Mn2BiSbSe4I2 (Cm)

This crystal was built from MnSbSe2I (C2/m) by replacing 50% of the Sb by Bi in an ordered pattern.

How was it computed?
Structure relaxed by PBEsol in the program VASP. Also run on that structure: the hybrid HSE06 (VASP). Relaxed separately: the machine-learned potential MACE-MPA-0.

Computing times, on virtual CPUs of a shared server
Method | k-points | One run
PBEsol (VASP) | 7×7×3 | 3.2 min on 12 CPUs
SCAN (VASP) | 7×7×3 | 24 min on 6 CPUs
HSE06 (VASP) | 4×4×2 | 37 min on 16 CPUs
MACE-MPA-0 | n/a | under 1 s on 1 CPU
One run is the wall time to compute the 10-atom cell from scratch, at fixed geometry with those k-points, plus any analysis of its bands, orbitals and charges, which differs between methods.

Spin-orbit coupling is left out of the properties listed below, though the crystal holds Bi and I. The formation energy's elemental references include the I2 molecule and antiferromagnetic fcc Mn. The spins were started parallel, and another order may lie lower. A review of the runs doubts the band gap from SCAN (VASP) and HSE06 (VASP), as the k-points may have missed a band edge, or a crossing of bands.

What does the calculation predict?
Property | PBEsol | HSE06 | MACE-MPA-0
Band gap (eV) | 0.34 | 1.61 | n/a
Formation energy (eV/atom) | −0.398 | n/a | −0.460
Spin moment per atom (μB) | 1.00 | 1.00 | n/a
Volume per atom (Å³) | 26.09 | n/a | 28.34
Bulk modulus (GPa) | n/a | n/a | 29

In PBEsol the valence edge is mainly Mn d and Se p; the conduction edge is mainly Mn d.

What is known of its stability?
At 0 K, MACE-MPA-0 finds no imaginary vibration in a supercell of 40 atoms.

Where are the atoms?
The crystal is monoclinic, Cm (No. 8), with a = 13.134 Å, b = 4.035 Å, c = 9.849 Å, β = 91.6°. Its sites are Mn 2a (0.0011, 0, 0.000), 2a (0.9962, 0, 0.497); Se 2a (0.9321, 0, 0.744), 2a (0.6340, 0, 0.556), 2a (0.0729, 0, 0.257), 2a (0.3618, 0, 0.439); Bi 2a (0.2854, 0, 0.695); Sb 2a (0.7117, 0, 0.312); I 2a (0.3652, 0, 0.071), 2a (0.6396, 0, 0.929).